Relaxed structures: BN

Films of BN with (10-10) faces were cut to different thicknesses. Each has the bulk's composition, and bare surfaces. The in-plane lattice was held at the bulk's, and all atoms relaxed.

The (10-10) surface of BN (P63mc), 4.4 Å film, relaxed in PBE (VASP):
8
Lattice="2.5552 0 0 0 4.2253 0 0 0 15.9505" pbc="T T F"
N 0 0.598 5.954
B 0 2.022 5.954
N 1.278 2.711 5.954
B 1.278 4.134 5.954
N 1.278 0.598 9.996
B 1.278 2.022 9.996
N 0 2.711 9.996
B 0 4.134 9.996

The (10-10) surface of BN (P63mc), 6.6 Å film, relaxed in PBE (VASP):
12
Lattice="2.5552 0 0 0 4.2253 0 0 0 18.1634" pbc="T T F"
N 0 0.5 5.034
B 0 1.924 5.035
N 1.278 2.613 5.035
B 1.278 4.036 5.035
B 0 0.105 9.082
N 1.278 0.794 9.083
B 1.278 2.218 9.081
N 0 2.907 9.08
N 0 0.5 13.128
B 0 1.924 13.129
N 1.278 2.613 13.129
B 1.278 4.036 13.129

The (10-10) surface of BN (P63mc), 8.9 Å film, relaxed in PBE (VASP):
16
Lattice="2.5552 0 0 0 4.2253 0 0 0 20.3763" pbc="T T F"
N 1.278 2.706 6.558
B 1.278 4.09 6.725
N 0 0.548 7.138
B 0 2.128 7.125
N 0 2.634 8.73
B 0 4.195 8.739
N 1.278 0.522 9.43
B 1.278 2.107 9.437
N 1.278 2.634 10.946
B 1.278 4.22 10.939
N 0 0.522 11.647
B 0 2.082 11.638
N 0 2.661 13.238
B 0 0.015 13.251
B 1.278 1.977 13.651
N 1.278 0.593 13.818

The (10-10) surface of BN (P63mc), 11.1 Å film, relaxed in PBE (VASP):
20
Lattice="2.5552 0 0 0 4.2253 0 0 0 22.5891" pbc="T T F"
N 1.278 2.706 6.559
B 1.278 4.09 6.726
N 0 0.548 7.143
B 0 2.129 7.128
N 0 2.633 8.726
B 0 4.193 8.737
N 1.278 0.521 9.434
B 1.278 2.11 9.441
N 1.278 2.632 10.935
B 1.278 4.212 10.928
N 0 0.519 11.654
B 0 2.1 11.661
B 0 4.223 13.148
N 0 2.633 13.155
N 1.278 0.521 13.863
B 1.278 2.081 13.852
N 1.278 2.661 15.447
B 1.278 0.016 15.461
B 0 1.977 15.863
N 0 0.594 16.03
